Orthorhombic Li2SiSe2S from first principles

Li2SiSe2S was built from Cu2SiS3 (Cmc21) by replacing 66.7% of the S by Se in an ordered pattern, then replacing Cu by Li.

Method
r2SCAN: meta-GGA DFT (VASP), gave the structure
HSE06: hybrid DFT (VASP), relaxed for itself
PBEsol: plane-wave DFT (VASP), relaxed for itself

Computing times, on virtual CPUs of a shared Intel Xeon server
Method | k-points | One run
r2SCAN (VASP) | 4×4×4 | 5.6 min on 2 CPUs
PBEsol (VASP) | 4×4×4 | 2.2 min on 1 CPU
r2SCAN+rVV10 (VASP) | 4×4×4 | 13 min on 1 CPU
HSE06 (VASP) | 3×3×3 | 3.1 min on 8 CPUs
RS-DDH (VASP) | 2×2×2 | 2 min on 2 CPUs
One run is the wall time to compute the 12-atom cell from scratch, at fixed geometry with those k-points, plus any analysis of its bands, orbitals and charges, which differs between methods. One run of RS-DDH (VASP) leaves out the run for its permittivity. Semilocal runs correct the energies, forces and stresses of HSE06 (VASP) for a coarse k-mesh, and a single run's time leaves them out.

The formation energy's elemental references include the S8 molecule. The HSE06 k-mesh is coarse, which can put its gap about 0.05 eV off.

Properties
Band gap (eV): r2SCAN gives 2.78, HSE06 gives 3.37, PBEsol gives 2.24
Formation energy (eV/atom): r2SCAN gives −1.082, HSE06 gives −1.035, PBEsol gives −0.924
Volume per atom (Å³): r2SCAN gives 21.70, HSE06 gives 21.70, PBEsol gives 21.39
Harmonic-mean electron mass (m_e): r2SCAN gives 0.560, HSE06 gives 0.522, PBEsol gives 0.512

In r2SCAN the gap is indirect; the valence edge is mainly Se p. VdW-DF2 in the program VASP disagrees on the harmonic-mean electron mass, giving 0.708 m_e.

Stability
At 0 K, the machine-learned potential MACE-MPA-0 finds it unstable, with imaginary vibration in a supercell of 24 atoms (down to 27i cm⁻¹).

Structure
The crystal is orthorhombic (Cmc21). Its primitive cell in POSCAR format:
Li2SiSe2S
1.0
6.1623 -3.5098 0
6.1623 3.5098 0
0 0 6.0211
Si S Se Li
2 2 4 4
Direct
0.6539 0.3461 0.4848
0.3461 0.6539 0.9848
0.6375 0.3625 0.8543
0.3625 0.6375 0.3543
0.9531 0.3516 0.3908
0.0469 0.6484 0.8908
0.6484 0.0469 0.3908
0.3516 0.9531 0.8908
0.002 0.3161 0.9704
0.998 0.6839 0.4704
0.6839 0.998 0.9704
0.3161 0.002 0.4704